Relaxed structures: Fe7CoB4

One point defect at a time was put into Fe7CoB4: Co-on-B antisite; Co-on-Fe antisite (site 5 of 5). The perfect cell has 36 atoms. Its lattice was held, and the atoms relaxed.

Fe7CoB4 (Amm2), spin-polarized, relaxed in r2SCAN+rVV10:
{"group": "Amm2", "cell": {"a": 7.165, "b": 4.203, "c": 7.173}, "sites": [["B", "8f", 0.2494, 0.2429, 0.0006], ["Co", "2a", 0, 0, 0.0794], ["Fe", "2a", 0, 0, 0.4127], ["Fe", "2b", 0.5, 0, 0.5855], ["Fe", "2b", 0.5, 0, 0.9177], ["Fe", "4c", 0.1657, 0, 0.7485], ["Fe", "4c", 0.3333, 0, 0.2526]]}

A neutral Co-on-B antisite in Fe7CoB4 (Amm2), 36-atom cell, spin-polarized, relaxed in r2SCAN:
36
Lattice="7.1829 0 0 0 0 7.1915 0 -6.3184 3.5957" pbc="T T T"
Fe 3.615 -0.009 0.599
Fe 6.02 -0.057 1.715
Fe 2.374 -2.105 1.772
Fe 4.773 -2.101 1.784
Fe 3.6 -4.214 2.994
Co 0.008 -2.1 3.018
Fe 3.491 -0.026 2.977
B 1.798 -5.309 3.594
B 5.396 -5.314 3.579
B 1.79 -3.139 3.593
B 5.397 -3.032 3.589
B 1.788 -1.178 3.596
B 5.393 -1.088 3.593
Fe 7.174 -4.211 4.216
Fe 3.582 -2.109 4.185
Fe 0.095 -0.028 4.248
Fe 4.781 -4.171 5.288
Fe 1.195 -6.317 5.423
Fe 2.398 -4.213 5.379
Fe 1.205 -2.106 5.418
Fe 6.005 -2.104 5.397
Fe 2.389 -0.001 5.357
Fe 4.745 -0.053 5.455
Co 0.066 -4.152 6.569
Fe 3.567 -2.107 6.578
Co 7.176 -0.006 6.616
Co 5.401 -5.281 7.185
B 1.782 -5.159 7.195
B 1.793 -3.182 7.192
B 5.383 -3.139 7.186
B 5.394 -1.127 7.178
B 1.794 -0.985 7.19
Fe 3.535 -4.161 7.825
Fe 0.023 -2.114 7.811
Fe 1.183 -4.213 9.012
Fe 6.003 -4.165 9.08

A neutral Co-on-B antisite in Fe7CoB4 (Amm2), 36-atom cell, spin-polarized, relaxed in PBEsol:
36
Lattice="7.0243 0 0 0 0 7.051 0 -6.2276 3.5255" pbc="T T T"
Fe 3.504 -0.003 0.602
Fe 5.888 -0.043 1.672
Fe 2.342 -2.079 1.755
Fe 4.661 -2.079 1.755
Fe 1.15 -0.003 1.762
Fe 3.509 -4.149 2.926
Co 0.002 -2.067 2.936
Fe 3.422 -0.039 2.902
B 1.755 -5.196 3.525
B 5.269 -5.205 3.52
B 1.755 -3.101 3.526
B 5.269 -3.048 3.523
B 1.754 -1.091 3.524
B 5.266 -1.049 3.522
Fe 0 -4.152 4.131
Fe 3.51 -2.071 4.129
Fe 0.085 -0.026 4.149
Fe 4.656 -4.114 5.194
Fe 2.361 -4.154 5.269
Fe 1.168 -2.075 5.291
Fe 5.877 -2.074 5.295
Fe 4.645 -0.045 5.374
Co 0.108 -4.107 6.432
Fe 3.512 -2.086 6.458
Co 0.017 -0.002 6.452
B 1.756 -5.17 7.047
B 1.75 -3.083 7.048
B 5.273 -3.122 7.047
B 5.268 -1.081 7.049
B 1.756 -1.037 7.049
Co 5.26 -5.19 7.053
Fe 3.416 -4.113 7.679
Fe 0 -2.074 7.658
Fe 2.356 -6.226 8.809
Fe 1.152 -4.15 8.834
Fe 5.893 -4.108 8.903

A neutral Co-on-B antisite in Fe7CoB4 (Amm2), 36-atom cell, spin-polarized, relaxed in r2SCAN+rVV10:
36
Lattice="7.165 0 0 0 0 7.1732 0 -6.3044 3.5866" pbc="T T T"
Fe 3.605 -0.009 0.598
Fe 6.005 -0.056 1.71
Fe 2.37 -2.101 1.769
Fe 4.761 -2.096 1.78
Fe 3.591 -4.204 2.985
Co 0.007 -2.095 3.009
Fe 3.484 -0.027 2.966
B 1.793 -5.292 3.585
B 5.382 -5.295 3.571
B 1.785 -3.137 3.584
B 5.384 -3.033 3.58
B 1.784 -1.167 3.586
B 5.379 -1.085 3.584
Fe 7.156 -4.201 4.207
Fe 3.572 -2.104 4.176
Fe 0.092 -0.029 4.238
Fe 4.766 -4.161 5.278
Fe 2.384 -0.001 5.345
Fe 1.19 -6.303 5.408
Fe 2.393 -4.204 5.367
Fe 1.201 -2.101 5.402
Fe 5.991 -2.099 5.383
Fe 4.733 -0.052 5.442
Co 0.066 -4.144 6.552
Fe 3.559 -2.103 6.561
Co 7.158 -0.005 6.597
Co 5.387 -5.27 7.166
B 1.778 -5.156 7.176
B 1.789 -3.17 7.173
B 5.37 -3.133 7.168
B 5.381 -1.124 7.161
B 1.79 -0.989 7.172
Fe 3.525 -4.153 7.805
Fe 0.022 -2.11 7.792
Fe 1.18 -4.204 8.986
Fe 5.991 -4.155 9.055

A neutral Co-on-Fe antisite (site 5 of 5) in Fe7CoB4 (Amm2), 36-atom cell, spin-polarized, relaxed in r2SCAN:
{"group": "Amm2", "cell": {"a": 7.183, "b": 12.637, "c": 7.191}, "sites": [["B", "8f", 0.2455, 0.0843, 0.4999], ["B", "8f", 0.2497, 0.2486, 0.4994], ["B", "8f", 0.2498, 0.0819, 0.9998], ["Co", "2a", 0, 0, 0.5821], ["Co", "2a", 0, 0, 0.9181], ["Co", "4d", 0, 0.1682, 0.4197], ["Fe", "2b", 0.5, 0, 0.0846], ["Fe", "2b", 0.5, 0, 0.4183], ["Fe", "4c", 0.1647, 0, 0.2506], ["Fe", "4c", 0.3329, 0, 0.7493], ["Fe", "4d", 0, 0.1665, 0.0871], ["Fe", "4e", 0.5, 0.1659, 0.914], ["Fe", "4e", 0.5, 0.1668, 0.5814], ["Fe", "8f", 0.1655, 0.1659, 0.7507], ["Fe", "8f", 0.3333, 0.1666, 0.2484]]}

A neutral Co-on-Fe antisite (site 5 of 5) in Fe7CoB4 (Amm2), 36-atom cell, spin-polarized, relaxed in PBEsol:
{"group": "Amm2", "cell": {"a": 7.024, "b": 12.455, "c": 7.051}, "sites": [["B", "8f", 0.2485, 0.0839, 0.4996], ["B", "8f", 0.2495, 0.249, 0.4997], ["B", "8f", 0.25, 0.0827, 0], ["Co", "2a", 0, 0, 0.5842], ["Co", "2a", 0, 0, 0.9153], ["Co", "4d", 0, 0.1669, 0.4156], ["Fe", "2b", 0.5, 0, 0.085], ["Fe", "2b", 0.5, 0, 0.4162], ["Fe", "4c", 0.1647, 0, 0.2497], ["Fe", "4c", 0.3344, 0, 0.7491], ["Fe", "4d", 0, 0.1665, 0.0855], ["Fe", "4e", 0.5, 0.1666, 0.9157], ["Fe", "4e", 0.5, 0.1669, 0.5848], ["Fe", "8f", 0.1649, 0.1664, 0.751], ["Fe", "8f", 0.3344, 0.1669, 0.2491]]}

A neutral Co-on-Fe antisite (site 5 of 5) in Fe7CoB4 (Amm2), 36-atom cell, spin-polarized, relaxed in r2SCAN+rVV10:
{"group": "Amm2", "cell": {"a": 7.165, "b": 12.609, "c": 7.173}, "sites": [["B", "8f", 0.2457, 0.0843, 0.4999], ["B", "8f", 0.2496, 0.2485, 0.4994], ["B", "8f", 0.2497, 0.0819, 0.9998], ["Co", "2a", 0, 0, 0.5823], ["Co", "2a", 0, 0, 0.9177], ["Co", "4d", 0, 0.1681, 0.4193], ["Fe", "2b", 0.5, 0, 0.0847], ["Fe", "2b", 0.5, 0, 0.4181], ["Fe", "4c", 0.1646, 0, 0.2506], ["Fe", "4c", 0.3331, 0, 0.7493], ["Fe", "4d", 0, 0.1665, 0.0872], ["Fe", "4e", 0.5, 0.1659, 0.9139], ["Fe", "4e", 0.5, 0.1667, 0.5816], ["Fe", "8f", 0.1653, 0.1659, 0.7508], ["Fe", "8f", 0.3335, 0.1666, 0.2483]]}
